Relaxed structures: In2AlGaSe4

In In2AlGaSe4, every Se atom was replaced by S or Te. Each began in the structure of In2AlGaSe4, and the atoms and the lattice relaxed within its symmetry.

In2AlGaSe4 (P1), relaxed in PBEsol (our DFT code):
8
Lattice="4.8473 -4.3414 0.0469 4.8548 4.3495 0.0496 -4.2009 -0.002 4.8588" pbc="T T T"
Al 5.493 1.089 0.093
Se 2.568 -1.827 0.367
Se 4.197 1.178 2.086
In 2.687 3.788 2.447
Ga 3.379 -1.066 2.527
Se 0.474 1.816 2.806
Se 2.067 -1.158 4.52
In 0.581 -3.796 4.885

In2AlGaSe4 (P1), relaxed in LDA (CP2K):
8
Lattice="4.8083 -4.2907 0.0469 4.8153 4.2982 0.0473 -4.1678 -0.0031 4.8261" pbc="T T T"
Al 5.435 1.079 0.095
Se 2.54 -1.799 0.358
Se 4.165 1.174 2.085
In 2.678 3.738 2.418
Ga 3.341 -1.06 2.513
Se 0.466 1.778 2.78
Se 2.054 -1.153 4.511
In 0.59 -3.74 4.832

In2AlGaS4 (P1), relaxed in PBEsol (our DFT code):
8
Lattice="4.5418 -4.493 -0.0144 4.5498 4.503 -0.024 -4.0015 -0.0094 4.532" pbc="T T T"
In 4.833 -3.739 0.193
S 2.432 -2.251 0.36
S 3.601 1.059 1.627
Ga 3.057 -1.069 2.23
In 2.827 3.746 2.465
S 0.441 2.227 2.627
S 1.582 -1.047 3.912
Al 1.066 1.077 4.484

In2AlGaS4 (P1), relaxed in r2SCAN (our DFT code):
8
Lattice="4.5959 -4.5694 -0.0104 4.6028 4.5786 -0.0183 -4.0437 -0.0083 4.5789" pbc="T T T"
In 4.888 -3.736 0.222
S 2.436 -2.299 0.396
S 3.664 1.028 1.61
Ga 3.104 -1.086 2.244
In 2.858 3.744 2.522
S 0.425 2.27 2.688
S 1.624 -1.014 3.922
Al 1.092 1.096 4.522

In2AlGaS4 (P1), relaxed in LDA (CP2K):
8
Lattice="4.4963 -4.4375 -0.018 4.504 4.4471 -0.027 -3.9647 -0.0089 4.4908" pbc="T T T"
In 4.792 -3.714 0.186
S 2.416 -2.228 0.344
S 3.556 1.061 1.612
Ga 3.018 -1.057 2.211
In 2.802 3.721 2.438
S 0.445 2.199 2.591
S 1.552 -1.045 3.882
Al 1.046 1.065 4.444

In2AlGaTe4 (P1), relaxed in PBEsol (our DFT code):
8
Lattice="5.2944 -4.2104 0.0722 5.3084 4.2258 0.0835 -4.5652 -0.0012 5.2525" pbc="T T T"
Al 6.062 1.036 0.134
Te 2.766 -1.476 0.339
Te 4.799 1.381 2.402
In 2.768 3.892 2.613
Ga 3.753 -1.015 2.753
Te 0.55 1.548 2.977
Te 2.462 -1.39 5.002
In 0.38 -3.92 5.313

In2AlGaTe4 (P1), relaxed in r2SCAN (our DFT code):
8
Lattice="5.3597 -4.5109 0.0574 5.3636 4.5157 0.0681 -4.6332 0.0031 5.3514" pbc="T T T"
Al 6.135 1.132 0.13
Te 2.784 -1.692 0.421
Te 4.773 1.297 2.358
In 2.874 3.91 2.605
Ga 3.805 -1.125 2.805
Te 0.526 1.752 3.104
Te 2.407 -1.305 5.014
In 0.44 -3.937 5.37

In2AlGaTe4 (P1), relaxed in LDA (CP2K):
8
Lattice="5.2662 -4.1832 0.0681 5.2787 4.1967 0.0809 -4.5434 0.0006 5.2421" pbc="T T T"
Al 6.02 1.035 0.138
Te 2.711 -1.429 0.344
Te 4.782 1.351 2.403
In 2.801 3.805 2.564
Ga 3.722 -1.026 2.747
Te 0.536 1.523 2.982
Te 2.441 -1.37 4.995
In 0.385 -3.832 5.291

In2AlGaS4 (P1), held on the lattice of In2AlGaSe4, relaxed in PBEsol (our DFT code):
8
Lattice="4.8473 -4.3418 0.0469 4.8544 4.3494 0.0494 -4.2009 -0.002 4.8592" pbc="T T T"
Al 5.505 1.109 0.087
S 2.486 -1.895 0.51
S 4.223 0.996 1.966
In 2.724 3.533 2.431
Ga 3.396 -1.091 2.521
S 0.402 1.877 2.954
S 2.095 -0.977 4.407
In 0.616 -3.53 4.856

In2AlGaS4 (P1), held on the lattice of In2AlGaSe4, relaxed in LDA (CP2K):
8
Lattice="4.8089 -4.2903 0.0468 4.8168 4.2988 0.0476 -4.1686 -0.0033 4.8262" pbc="T T T"
Al 5.446 1.098 0.087
S 2.467 -1.873 0.495
S 4.187 0.998 1.966
In 2.715 3.502 2.408
Ga 3.355 -1.082 2.506
S 0.403 1.85 2.922
S 2.076 -0.977 4.395
In 0.624 -3.497 4.814
